Relaxed structures: NbSn2

Films of NbSn2 with (100) faces were cut to different thicknesses. Each has the bulk's composition, and bare surfaces. The in-plane lattice was held at the bulk's, and all atoms relaxed.

The (100) surface of NbSn2 (I4/mmm), 3.6 Å film, relaxed in r2SCAN:
6
Lattice="9.3038 0 0 0 3.6576 0 0 0 14.814" pbc="T T F"
Sn 2.25 1.829 6.253
Sn 7.054 1.829 6.253
Nb 0 0 6.884
Nb 4.652 1.829 7.93
Sn 2.402 0 8.561
Sn 6.902 0 8.561

The (100) surface of NbSn2 (I4/mmm), 3.6 Å film, relaxed in PBEsol:
6
Lattice="9.2702 0 0 0 3.6256 0 0 0 14.814" pbc="T T F"
Sn 2.258 1.813 6.256
Sn 7.013 1.813 6.256
Nb 0 0 6.87
Nb 4.635 1.813 7.944
Sn 2.377 0 8.558
Sn 6.893 0 8.558

The (100) surface of NbSn2 (I4/mmm), 5.4 Å film, relaxed in r2SCAN:
9
Lattice="9.3038 0 0 0 3.6576 0 0 0 16.6281" pbc="T T F"
Sn 1.561 1.829 6.342
Sn 7.743 1.829 6.342
Nb 4.652 1.829 7.017
Nb 0 0 8.314
Sn 2.905 0 8.314
Sn 6.399 0 8.314
Nb 4.652 1.829 9.611
Sn 1.561 1.829 10.286
Sn 7.743 1.829 10.286

The (100) surface of NbSn2 (I4/mmm), 5.4 Å film, relaxed in PBEsol:
9
Lattice="9.2702 0 0 0 3.6256 0 0 0 16.6281" pbc="T T F"
Sn 1.558 1.813 6.351
Sn 7.713 1.813 6.351
Nb 4.635 1.813 7.022
Nb 0 0 8.314
Sn 2.895 0 8.314
Sn 6.375 0 8.314
Nb 4.635 1.813 9.606
Sn 1.558 1.813 10.277
Sn 7.713 1.813 10.277

The (100) surface of NbSn2 (I4/mmm), 7.3 Å film, relaxed in r2SCAN:
12
Lattice="9.3038 0 0 0 3.6576 0 0 0 18.4421" pbc="T T F"
Sn 1.464 1.829 6.29
Sn 7.84 1.829 6.29
Nb 4.652 1.829 6.963
Sn 2.9 0 8.158
Sn 6.404 0 8.158
Nb 0 0 8.769
Nb 4.652 1.829 9.673
Sn 1.752 1.829 10.284
Sn 7.552 1.829 10.284
Nb 0 0 11.479
Sn 3.188 0 12.152
Sn 6.116 0 12.152

The (100) surface of NbSn2 (I4/mmm), 7.3 Å film, relaxed in PBEsol:
12
Lattice="9.2702 0 0 0 3.6256 0 0 0 18.4421" pbc="T T F"
Sn 1.464 1.813 6.307
Sn 7.806 1.813 6.307
Nb 4.635 1.813 6.981
Sn 2.891 0 8.174
Sn 6.379 0 8.174
Nb 0 0 8.767
Nb 4.635 1.813 9.675
Sn 1.744 1.813 10.268
Sn 7.526 1.813 10.268
Nb 0 0 11.461
Sn 3.171 0 12.135
Sn 6.099 0 12.135

The (100) surface of NbSn2 (I4/mmm), 9.1 Å film, relaxed in r2SCAN:
15
Lattice="9.3038 0 0 0 3.6576 0 0 0 20.2562" pbc="T T F"
Sn 1.678 1.829 6.379
Sn 7.626 1.829 6.379
Nb 4.652 1.829 6.855
Nb 0 0 8.206
Sn 3.066 0 8.335
Sn 6.238 0 8.335
Sn 1.43 1.829 10.128
Nb 4.652 1.829 10.128
Sn 7.874 1.829 10.128
Sn 3.066 0 11.921
Sn 6.238 0 11.921
Nb 0 0 12.051
Nb 4.652 1.829 13.401
Sn 1.678 1.829 13.877
Sn 7.626 1.829 13.877

The (100) surface of NbSn2 (I4/mmm), 9.1 Å film, relaxed in PBEsol:
15
Lattice="9.2702 0 0 0 3.6256 0 0 0 20.2562" pbc="T T F"
Sn 1.663 1.813 6.421
Sn 7.607 1.813 6.421
Nb 4.635 1.813 6.823
Nb 0 0 8.235
Sn 3.079 0 8.348
Sn 6.191 0 8.348
Sn 1.432 1.813 10.128
Nb 4.635 1.813 10.128
Sn 7.838 1.813 10.128
Sn 3.079 0 11.908
Sn 6.191 0 11.908
Nb 0 0 12.022
Nb 4.635 1.813 13.434
Sn 1.663 1.813 13.836
Sn 7.607 1.813 13.836
